Trigonal NbSi5C6 from first principles

NbSi5C6 was modelled from SnSi5C6 (P3m1; itself made from SiC by substitution) by replacing Sn by Nb.

We optimised the atoms and lattice with plane-wave PBEsol in VASP, keeping the symmetry. For comparison we relaxed it with the machine-learned potential PET-OMat-S.

Computing times, on virtual CPUs of a shared server
Method | k-points | One run
PBEsol (VASP) | 11×11×2 | 2.1 min on 1 CPU
r2SCAN+rVV10 (VASP) | 11×11×2 | 8.7 min on 1 CPU
PET-OMat-S | n/a | under 1 s on 1 CPU
One run is the wall time to compute the 12-atom cell from scratch, at fixed geometry with those k-points, plus any analysis of its bands, orbitals and charges, which differs between methods.

The density of states is a broadened average over interpolated bands, and can be 20% or more from the value at the Fermi level itself. The formation energy's elemental references include diamond-cubic C.

The crystal is trigonal, P3m1 (No. 156), with a = 3.119 Å, c = 15.622 Å. Its sites are C 1b (1/3, 2/3, 0.8717), 1b (1/3, 2/3, 0.3909), 1c (2/3, 1/3, 0.7112), 1a (0, 0, 0.1929), 1a (0, 0, 0.5503), 1c (2/3, 1/3, 0.0327); Si 1c (2/3, 1/3, 0.8331), 1a (0, 0, 0.6725), 1c (2/3, 1/3, 0.1553), 1b (1/3, 2/3, 0.5111), 1b (1/3, 2/3, 0.9939); Nb 1a (0, 0, 0.3305).

Method | Formation energy (eV/atom) | Volume per atom (Å³) | Bulk modulus (GPa) | Density of states within 0.4 eV of E_F (states/eV per atom)
PBEsol | −0.102 | 10.97 | n/a | 0.23
PET-OMat-S | −0.110 | 11.14 | 199 | n/a

It has no band gap in PBEsol, and the states at the Fermi level are mainly Nb d.

At 0 K, PET-OMat-S finds no imaginary vibration in a supercell of 48 atoms.